Relaxed structures: Mg2ScZn

In Mg2ScZn, every Zn atom was replaced by Al, Ag, Cd or Hg. Each began in the structure of Mg2ScZn, and the atoms and the lattice relaxed within its symmetry.

Mg2ScZn (I4/mmm), relaxed in PBEsol (VASP):
{"group": "I4/mmm", "cell": {"a": 4.522, "c": 15.504}, "sites": [["Mg", "4c", 0, 0.5, 0], ["Mg", "4e", 0, 0, 0.3582], ["Sc", "4e", 0, 0, 0.1466], ["Zn", "4d", 0, 0.5, 0.25]]}

Mg2ScAl (I4/mmm), relaxed in PBEsol (VASP):
{"group": "I4/mmm", "cell": {"a": 4.454, "c": 16.523}, "sites": [["Al", "4d", 0, 0.5, 0.25], ["Mg", "4c", 0, 0.5, 0], ["Mg", "4e", 0, 0, 0.3632], ["Sc", "4e", 0, 0, 0.1359]]}

Mg2ScAg (I4/mmm), relaxed in PBEsol (VASP):
{"group": "I4/mmm", "cell": {"a": 4.872, "c": 13.641}, "sites": [["Ag", "4d", 0, 0.5, 0.25], ["Mg", "4c", 0, 0.5, 0], ["Mg", "4e", 0, 0, 0.3647], ["Sc", "4e", 0, 0, 0.1382]]}

Mg2ScCd (I4/mmm), relaxed in PBEsol (VASP):
{"group": "I4/mmm", "cell": {"a": 4.97, "c": 13.83}, "sites": [["Cd", "4d", 0, 0.5, 0.25], ["Mg", "4c", 0, 0.5, 0], ["Mg", "4e", 0, 0, 0.3691], ["Sc", "4e", 0, 0, 0.1326]]}

Mg2ScHg (I4/mmm), relaxed in PBEsol (VASP):
{"group": "I4/mmm", "cell": {"a": 5.027, "c": 13.342}, "sites": [["Hg", "4d", 0, 0.5, 0.25], ["Mg", "4c", 0, 0.5, 0], ["Mg", "4e", 0, 0, 0.3709], ["Sc", "4e", 0, 0, 0.1359]]}

Mg2ScAl (I4/mmm), held on the lattice of Mg2ScZn, relaxed in r2SCAN (VASP):
{"group": "I4/mmm", "cell": {"a": 4.55, "c": 15.573}, "sites": [["Al", "4d", 0, 0.5, 0.25], ["Mg", "4c", 0, 0.5, 0], ["Mg", "4e", 0, 0, 0.3644], ["Sc", "4e", 0, 0, 0.135]]}

Mg2ScAl (I4/mmm), held on the lattice of Mg2ScZn, relaxed in PBEsol (VASP):
{"group": "I4/mmm", "cell": {"a": 4.522, "c": 15.505}, "sites": [["Al", "4d", 0, 0.5, 0.25], ["Mg", "4c", 0, 0.5, 0], ["Mg", "4e", 0, 0, 0.3649], ["Sc", "4e", 0, 0, 0.1352]]}
